Relaxed structures: Cr2Rh

Superlattices of Cr2Rh and Cr2Co were built with (001) interfaces. Each has n planes of Rh and then n of Co, and n was varied. Each stands free: its atoms and lattice relaxed, so the two kinds of layer share one in-plane lattice. The two pure crystals are given unstrained, in the same structure.

Cr2Rh (Fd-3m), relaxed in r2SCAN:
{"group": "Fd-3m", "origin": 2, "cell": {"a": 6.627}, "sites": [["Cr", "16c", 0, 0, 0], ["Rh", "8b", 0.125, 0.125, 0.625]]}

Cr2Rh (Fd-3m), relaxed in HSE06:
{"group": "Fd-3m", "origin": 2, "cell": {"a": 6.59}, "sites": [["Cr", "16c", 0, 0, 0], ["Rh", "8b", 0.125, 0.125, 0.625]]}

Cr2Rh (Fd-3m), relaxed in HISS:
{"group": "Fd-3m", "origin": 2, "cell": {"a": 6.565}, "sites": [["Cr", "16c", 0, 0, 0], ["Rh", "8b", 0.125, 0.125, 0.625]]}

Cr4CoRh (F-43m), 1 + 1 superlattice, relaxed in PBEsol:
{"group": "F-43m", "cell": {"a": 6.518}, "sites": [["Co", "4a", 0, 0, 0], ["Cr", "16e", 0.1269, 0.1269, 0.6269], ["Rh", "4c", 0.25, 0.25, 0.25]]}

Cr4CoRh (F-43m), 1 + 1 superlattice, relaxed in HSE06:
{"group": "F-43m", "cell": {"a": 6.513}, "sites": [["Co", "4a", 0, 0, 0], ["Cr", "16e", 0.13, 0.13, 0.63], ["Rh", "4c", 0.25, 0.25, 0.25]]}

Cr4CoRh (F-43m), 1 + 1 superlattice, relaxed in HISS:
{"group": "F-43m", "cell": {"a": 6.482}, "sites": [["Co", "4a", 0, 0, 0], ["Cr", "16e", 0.1305, 0.1305, 0.3695], ["Rh", "4d", 0.25, 0.25, 0.75]]}

Cr4CoRh (Pmma), 2 + 2 superlattice, spin-polarized, relaxed in PBEsol:
{"group": "Pmma", "cell": {"a": 4.613, "b": 4.601, "c": 6.525}, "sites": [["Co", "2e", 0.25, 0, 0.1213], ["Cr", "2b", 0, 0.5, 0], ["Cr", "2c", 0, 0, 0.5], ["Cr", "4k", 0.25, 0.2452, 0.7543], ["Rh", "2f", 0.25, 0.5, 0.3703]]}

Cr2Co (Fd-3m), relaxed in r2SCAN:
{"group": "Fd-3m", "origin": 2, "cell": {"a": 6.456}, "sites": [["Co", "8b", 0.125, 0.125, 0.625], ["Cr", "16c", 0, 0, 0]]}

Cr2Co (Fd-3m), relaxed in HSE06:
{"group": "Fd-3m", "origin": 2, "cell": {"a": 6.419}, "sites": [["Co", "8b", 0.125, 0.125, 0.625], ["Cr", "16c", 0, 0, 0]]}

Cr2Co (Fd-3m), relaxed in HISS:
{"group": "Fd-3m", "origin": 2, "cell": {"a": 6.386}, "sites": [["Co", "8b", 0.125, 0.125, 0.625], ["Cr", "16c", 0, 0, 0]]}
